Relaxed structures: ICl3

In ICl3, every Cl atom was replaced by F or Br. Each began in the structure of ICl3, and the atoms and the lattice relaxed within its symmetry.

IF3 (P-1), unstable to distortion according to a learned potential, relaxed in HSE06+D3 (VASP):
{"group": "P-1", "cell": {"a": 4.818, "b": 4.818, "c": 6.736, "alpha": 89.95, "beta": 89.93, "gamma": 70.2}, "sites": [["F", "2i", 0.1618, 0.162, 0.5416], ["F", "2i", 0.1622, 0.162, 0.9582], ["F", "2i", 0.3581, 0.3577, 0.2497], ["I", "2i", 0.1212, 0.1212, 0.2499]]}

IF3 (started in P-1), unstable to distortion according to a learned potential, relaxed in rev-vdW-DF2 (VASP) (doubtful: it relaxed to a cell whose proportions differ from the given one's by over 8%):
{"group": "Cmcm", "cell": {"a": 5.401, "b": 7.49, "c": 6.712}, "sites": [["F", "4c", 0, 0.3749, 0.25], ["F", "8f", 0, 0.1661, 0.5528], ["I", "4c", 0, 0.1184, 0.25]]}

IF3 (started in P-1), unstable to distortion according to a learned potential, relaxed in r2SCAN+D3(BJ) (VASP):
{"group": "C2/m", "cell": {"a": 7.773, "b": 5.201, "c": 6.679, "beta": 90.0}, "sites": [["F", "4i", 0.1375, 0.5, 0.7499], ["F", "4i", 0.163, 0, 0.5481], ["F", "4i", 0.1631, 0, 0.9519], ["I", "4i", 0.1203, 0, 0.25]]}

IBr3 (P-1), relaxed in HSE06+D3 (VASP):
{"group": "P-1", "cell": {"a": 5.817, "b": 6.443, "c": 8.923, "alpha": 71.59, "beta": 79.23, "gamma": 83.98}, "sites": [["Br", "2i", 0.1271, 0.2806, 0.8682], ["Br", "2i", 0.2139, 0.7317, 0.4552], ["Br", "2i", 0.452, 0.2672, 0.2054], ["I", "2i", 0.1801, 0.9999, 0.1835]]}

IBr3 (P-1), relaxed in rev-vdW-DF2 (VASP):
{"group": "P-1", "cell": {"a": 5.648, "b": 6.076, "c": 8.718, "alpha": 71.75, "beta": 76.48, "gamma": 81.9}, "sites": [["Br", "2i", 0.1349, 0.3012, 0.8567], ["Br", "2i", 0.2163, 0.7167, 0.4718], ["Br", "2i", 0.4751, 0.2837, 0.2028], ["I", "2i", 0.185, 0.001, 0.186]]}

IBr3 (P-1), relaxed in r2SCAN+D3(BJ) (VASP):
{"group": "P-1", "cell": {"a": 5.672, "b": 6.12, "c": 8.721, "alpha": 71.9, "beta": 77.15, "gamma": 82.0}, "sites": [["Br", "2i", 0.1331, 0.2959, 0.8588], ["Br", "2i", 0.2151, 0.7217, 0.4668], ["Br", "2i", 0.4676, 0.2784, 0.2034], ["I", "2i", 0.1837, 0.0008, 0.1852]]}

IBr3 (P-1), held on the lattice of ICl3, relaxed in HSE06+D3 (VASP):
{"group": "P-1", "cell": {"a": 5.611, "b": 5.989, "c": 8.545, "alpha": 71.58, "beta": 80.62, "gamma": 83.14}, "sites": [["Br", "2i", 0.1394, 0.3016, 0.8538], ["Br", "2i", 0.2157, 0.723, 0.4729], ["Br", "2i", 0.4743, 0.2788, 0.2066], ["I", "2i", 0.1852, 0.0011, 0.1868]]}

IBr3 (P-1), held on the lattice of ICl3, relaxed in rev-vdW-DF2 (VASP):
{"group": "P-1", "cell": {"a": 5.415, "b": 5.716, "c": 8.321, "alpha": 72.12, "beta": 77.45, "gamma": 80.95}, "sites": [["Br", "2i", 0.1443, 0.3239, 0.8421], ["Br", "2i", 0.2144, 0.7115, 0.4827], ["Br", "2i", 0.4908, 0.291, 0.2039], ["I", "2i", 0.1871, 0.0021, 0.184]]}

IBr3 (P-1), held on the lattice of ICl3, relaxed in r2SCAN+D3(BJ) (VASP):
{"group": "P-1", "cell": {"a": 5.441, "b": 5.707, "c": 8.325, "alpha": 72.03, "beta": 78.11, "gamma": 81.21}, "sites": [["Br", "2i", 0.1431, 0.3193, 0.8441], ["Br", "2i", 0.2148, 0.7149, 0.4795], ["Br", "2i", 0.4848, 0.2877, 0.2051], ["I", "2i", 0.1865, 0.0018, 0.1846]]}
